GaB2AsSb2 (P3m1)

This crystal was derived from GaAl2AsSb2 (P3m1; itself made from AlSb by substitution) by replacing Al by B.

We optimised the atoms and lattice with plane-wave PBE, keeping the symmetry. For comparison we relaxed it with the machine-learned potential PET-OMat-S and r2SCAN.

Computing times, on virtual CPUs of a shared Intel Xeon (Granite Rapids) server
Method | k-points | One run
PBE | 11×11×4 | 87 s on 1 CPU
r2SCAN | 11×11×4 | 33 s on 1 CPU
HSE06 | 6×6×2 | 97 s on 2 CPUs
PET-OMat-S | n/a | under 1 s on 1 CPU
One run is the wall time to compute the 6-atom cell from scratch, at fixed geometry with those k-points, plus any analysis of its bands, orbitals and charges, which differs between methods.

The density of states is a broadened average over interpolated bands, and can be 20% or more from the value at the Fermi level itself. PBE: This metal's shear constants change too much with the k-mesh or smearing to give.

data_GaB2AsSb2
_symmetry_space_group_name_H-M 'P3m1'
_symmetry_Int_Tables_number 156
_cell_length_a 3.806
_cell_length_b 3.806
_cell_length_c 9.658
_cell_angle_alpha 90
_cell_angle_beta 90
_cell_angle_gamma 120
loop_
_atom_site_label
_atom_site_fract_x
_atom_site_fract_y
_atom_site_fract_z
B1 0 0 0.0276
B2 0.3333 0.6667 0.3078
Ga1 0.6667 0.3333 0.676
As1 0 0 0.2435
Sb1 0.6667 0.3333 0.9507
Sb2 0.3333 0.6667 0.5444

Property | PBE | PET-OMat-S | r2SCAN
Formation energy (eV/atom) | 0.336 | 0.335 | 0.279
Volume per atom (Å³) | 20.19 | 19.97 | 19.84
Bulk modulus (GPa) | 70 | 74 | n/a
Density of states at E_F (states/eV per atom) | 0.17 | n/a | 0.13
Highest phonon at Γ (cm⁻¹) | 598 | 608 | n/a

It has no band gap in PBE.

At 0 K, PBE finds no imaginary vibration at the zone centre. In PBE it is unstable against its elements.